Relaxed structures: TaVO5

A uniaxial stress strained TaVO5 along [100]. Positive strain is tensile. Indices refer to the conventional cell of the ordered crystal (P21/m). The atoms and the rest of the lattice relaxed, so that the only stress is the imposed one.

TaVO5 (P21/m), -1% uniaxial strain along [100], relaxed in r2SCAN (VASP) (doubtful: the cell's symmetry or starting geometry may have kept it from a lower structure):
{"group": "P2_1/m", "cell": {"a": 3.877, "b": 3.726, "c": 12.433, "beta": 90.19}, "sites": [["O", "2e", 0.0001, 0.25, 0.934], ["O", "2e", 0.0031, 0.25, 0.2671], ["O", "2e", 0.0071, 0.75, 0.4352], ["O", "2e", 0.4965, 0.75, 0.592], ["O", "2e", 0.4998, 0.75, 0.8878], ["Ta", "2e", 0.0001, 0.75, 0.8858], ["V", "2e", 0.0905, 0.25, 0.4075]]}

TaVO5 (P21/m), -2% uniaxial strain along [100], relaxed in r2SCAN (VASP):
{"group": "P2_1/m", "cell": {"a": 3.838, "b": 3.73, "c": 12.448, "beta": 90.2}, "sites": [["O", "2e", 0.0002, 0.75, 0.0661], ["O", "2e", 0.0036, 0.25, 0.2669], ["O", "2e", 0.0067, 0.75, 0.4351], ["O", "2e", 0.4939, 0.75, 0.5917], ["O", "2e", 0.4992, 0.75, 0.8887], ["Ta", "2e", 0.0011, 0.25, 0.114], ["V", "2e", 0.0884, 0.25, 0.4074]]}

TaVO5 (P21/m), -2% uniaxial strain along [100], relaxed in PBEsol (VASP):
{"group": "P2_1/m", "cell": {"a": 3.819, "b": 3.726, "c": 12.429, "beta": 90.25}, "sites": [["O", "2e", 0.0004, 0.75, 0.0655], ["O", "2e", 0.0048, 0.25, 0.2669], ["O", "2e", 0.0076, 0.75, 0.4347], ["O", "2e", 0.4916, 0.75, 0.5916], ["O", "2e", 0.4988, 0.75, 0.889], ["Ta", "2e", 0.0014, 0.25, 0.1137], ["V", "2e", 0.088, 0.25, 0.4077]]}

TaVO5 (P21/m), -3% uniaxial strain along [100], relaxed in r2SCAN (VASP):
{"group": "P2_1/m", "cell": {"a": 3.799, "b": 3.735, "c": 12.462, "beta": 90.22}, "sites": [["O", "2e", 0.0005, 0.75, 0.0664], ["O", "2e", 0.0038, 0.25, 0.2667], ["O", "2e", 0.0062, 0.75, 0.4349], ["O", "2e", 0.4918, 0.75, 0.5915], ["O", "2e", 0.4989, 0.75, 0.8905], ["Ta", "2e", 0.0014, 0.25, 0.1138], ["V", "2e", 0.0859, 0.25, 0.4072]]}

TaVO5 (P21/m), -3% uniaxial strain along [100], relaxed in PBEsol (VASP):
{"group": "P2_1/m", "cell": {"a": 3.78, "b": 3.732, "c": 12.441, "beta": 90.26}, "sites": [["O", "2e", 0.0005, 0.75, 0.066], ["O", "2e", 0.0047, 0.25, 0.2666], ["O", "2e", 0.007, 0.75, 0.4346], ["O", "2e", 0.4895, 0.75, 0.5914], ["O", "2e", 0.4988, 0.75, 0.8918], ["Ta", "2e", 0.0015, 0.25, 0.1135], ["V", "2e", 0.0853, 0.25, 0.4075]]}

TaVO5 (P21/m), -3% uniaxial strain along [100], other dimensions held, relaxed in r2SCAN (VASP):
{"group": "P2_1/m", "cell": {"a": 3.799, "b": 3.722, "c": 12.398, "beta": 90.09}, "sites": [["O", "2e", 0.0004, 0.25, 0.9338], ["O", "2e", 0.004, 0.75, 0.733], ["O", "2e", 0.007, 0.25, 0.5655], ["O", "2e", 0.49, 0.25, 0.4086], ["O", "2e", 0.4986, 0.25, 0.1099], ["Ta", "2e", 0.0019, 0.75, 0.8862], ["V", "2e", 0.0879, 0.75, 0.5925]]}

TaVO5 (P21/m), -3% uniaxial strain along [100], other dimensions held, relaxed in PBEsol (VASP):
{"group": "P2_1/m", "cell": {"a": 3.78, "b": 3.718, "c": 12.394, "beta": 90.07}, "sites": [["O", "2e", 0.0004, 0.75, 0.0658], ["O", "2e", 0.005, 0.25, 0.267], ["O", "2e", 0.0075, 0.75, 0.4343], ["O", "2e", 0.4879, 0.75, 0.5913], ["O", "2e", 0.4986, 0.75, 0.8912], ["Ta", "2e", 0.0017, 0.25, 0.1136], ["V", "2e", 0.0871, 0.25, 0.4077]]}
